Monoclinic CdSnI3Br from first principles

This crystal was derived from PbSnCl4 (C2/m; itself made from PbI2 by substitution) by replacing Pb by Cd, then replacing Cl by Br, then replacing 75% of the Br by I in an ordered pattern.

How was it computed?
rev-vdW-DF2: plane-wave DFT (VASP), gave the structure
HSE06@PBE: hybrid DFT (GPAW), at the rev-vdW-DF2 geometry
LDA: plane-wave DFT (GPAW), at the rev-vdW-DF2 geometry

Computing times, on virtual CPUs of a shared server
Method | k-points | One run
rev-vdW-DF2 (VASP) | 6×6×3 | not given
LDA (GPAW) | 6×6×3 | 4.7 min on 2 CPUs
HSE06@PBE (GPAW) | 4×4×2 | 4.4 min on 2 CPUs
One run is the wall time to compute the 6-atom cell from scratch, at fixed geometry with those k-points, plus any analysis of its bands, orbitals and charges, which differs between methods.

Spin-orbit coupling is left out of the properties listed below, though the crystal holds I. The formation energy's elemental references include the Br2 molecule and the I2 molecule.

Where are the atoms?
The crystal is monoclinic (Cm). Its primitive cell in extended XYZ format, in Å:
6
Lattice="6.9382 -2.1511 -0.0471 6.9382 2.1511 -0.0471 -1.3895 0 7.4295" pbc="T T T"
I 11.059 0 4.717
I 7.476 0 6.529
I 1.35 0 2.668
Br 5.17 0 0.784
Sn 6.19 0 3.635
Cd 13.848 0 -0.089

What is known of its stability?
Its rev-vdW-DF2 energy of mixing from CdSnBr4 and CdSnI4 in the C2/m structure is +6 meV/atom.

What does the calculation predict?
Property | Method and value
Band gap (eV) | rev-vdW-DF2 gives 1.61, HSE06@PBE gives 2.34, LDA gives 1.54
Formation energy (eV/atom) | rev-vdW-DF2 gives −0.880
Volume per atom (Å³) | rev-vdW-DF2 gives 36.91
Harmonic-mean electron mass (m_e) | LDA gives 0.541
Harmonic-mean hole mass (m_e) | LDA gives 0.94

In rev-vdW-DF2 the gap is indirect; the valence edge is mainly I p and Sn s; the conduction edge is mainly Cd s and I p.